Crystal record: PbCdSn2S4 (I4/mmm)

The starting structure is that of PbS (Fm-3m), with 1/2 of the Pb replaced by Sn and 1/4 of the Pb replaced by Cd in one ordered arrangement.

How was it computed?
The geometry is from r2SCAN (VASP, 450 eV cutoff) under symmetry constraints. Values from PBEsol (VASP) and the machine-learned potential SevenNet-0 follow a separate relaxation.

Computing times, on virtual CPUs of a shared Intel Xeon server
Method | k-points | One run
r2SCAN (VASP) | 10×10×10 | not given
r2SCAN (GPAW) | 10×10×10 | 7.4 min on 8 CPUs
PBEsol (VASP) | 10×10×10 | not given
SCAN (VASP) | 10×10×10 | not given
SCAN+rVV10 (VASP) | 10×10×10 | not given
r2SCANh (VASP) | 3×3×3 | not given
SevenNet-0 | n/a | under 1 s on 1 CPU
One run is the wall time to compute the 8-atom cell from scratch, at fixed geometry with those k-points, plus any analysis of its bands, orbitals and charges, which differs between methods. Semilocal runs correct the energies, forces and stresses of r2SCANh (VASP) for a coarse k-mesh, and a single run's time leaves them out.

A machine-learned potential finds that this structure, once disturbed, distorts and gains at least 6 meV per atom. The formation energy's elemental references include the S8 molecule.

Where are the atoms?
The crystal is tetragonal (I4/mmm). Its primitive cell in JSON:
{"lattice_angstrom": [[-2.9031, 2.9031, 5.7006], [2.9031, -2.9031, 5.7006], [2.9031, 2.9031, -5.7006]], "species": ["S", "S", "S", "S", "Cd", "Sn", "Sn", "Pb"], "fractional": [[0.2344, 0.2344, 0.0], [0.5, 0.0, 0.5], [0.7656, 0.7656, 0.0], [0.0, 0.5, 0.5], [0.0, 0.0, 0.0], [0.25, 0.75, 0.5], [0.75, 0.25, 0.5], [0.5, 0.5, 0.0]]}

Cd has 6 S at 2.67 to 2.90 Å; Sn has 6 S at 2.85 to 2.91 Å; Pb has 6 S at 2.90 to 3.03 Å.

What is known of its stability?
At 0 K, SevenNet-0 finds it unstable, with imaginary vibration at the zone centre (down to 126i cm⁻¹).

What does the calculation predict?
Property | Method and value
Formation energy (eV/atom) | r2SCAN gives −0.524, PBEsol gives −0.481, SevenNet-0 gives −0.462
Volume per atom (Å³) | r2SCAN gives 24.02, PBEsol gives 23.21, SevenNet-0 gives 24.42

It has no band gap in r2SCAN.